Trigonal ZrMn3CoCu from first principles

ZrMn3CoCu was built from ZrCo4Cu (F-43m) by replacing 75% of the Co by Mn in an ordered pattern.

Method
Structure relaxed by PBEsol in a DFT program. Relaxed separately: the machine-learned potential SevenNet-l3i5 and r2SCAN.

Computing times, on virtual CPUs of a shared AMD EPYC server
Method | k-points | One run
PBEsol | 11×11×11 | 2.5 min on 1 CPU
r2SCAN | 11×11×11 | 2.2 min on 1 CPU
SevenNet-l3i5 | n/a | under 1 s on 1 CPU
PBEsol+DMFT (w2dynamics) | 10×10×10 | not given
One run is the wall time to compute the 6-atom cell from scratch, at fixed geometry with those k-points, plus any analysis of its bands, orbitals and charges, which differs between methods. DMFT's k-points and times are for primitive cells, which can have fewer atoms, and one run covers its bands and all the iterations of its loop.

The formation energy's elemental references include antiferromagnetic fcc Mn. The density of states is a broadened average over interpolated bands, and can be 20% or more from the value at the Fermi level itself. The spins were started parallel, and another order may lie lower.

Properties
Property | Method and value
Formation energy (eV/atom) | PBEsol gives −0.032, SevenNet-l3i5 gives −0.028
Spin moment per atom (μB) | PBEsol gives 0.23, r2SCAN gives 1.76
Volume per atom (Å³) | PBEsol gives 12.38, SevenNet-l3i5 gives 12.85
Bulk modulus (GPa) | SevenNet-l3i5 gives 147
Density of states within 0.4 eV of E_F (states/eV per atom) | PBEsol gives 1.26, r2SCAN gives 0.70

It has no band gap in PBEsol, and the states at the Fermi level are mainly Mn d and Co d. The hybrid HSE06 in a DFT program has no result, as it relaxes the crystal to another structure. Dynamical mean-field theory (PBEsol+DMFT in w2dynamics; U = 7.3 eV and J = 0.88 eV on Co d; U = 6 eV and J = 0.76 eV on Mn d) describes the paramagnet at 600 K. Such results depend on U and J. The paramagnet is a Fermi liquid. It has a mass enhancement of 1.9 and unscreened d moments of up to 0.9 μB.

Stability
At 0 K, r2SCAN finds no imaginary vibration at the zone centre. Its PBEsol energy of mixing from ZrCo4Cu and ZrMn4Cu in the F-43m structure is +4 meV/atom.

Structure
The crystal is trigonal (R3m). Its primitive cell in POSCAR format:
ZrMn3CoCu
1.0
0 3.2519 3.2519
3.4258 -0.1739 3.4258
3.2519 3.2519 0
Co Mn Cu Zr
1 3 1 1
Direct
0.3777 0.8668 0.3777
0.3714 0.3827 0.8744
0.3714 0.3827 0.3714
0.8744 0.3827 0.3714
0.7536 0.7392 0.7536
0.0013 0.996 0.0013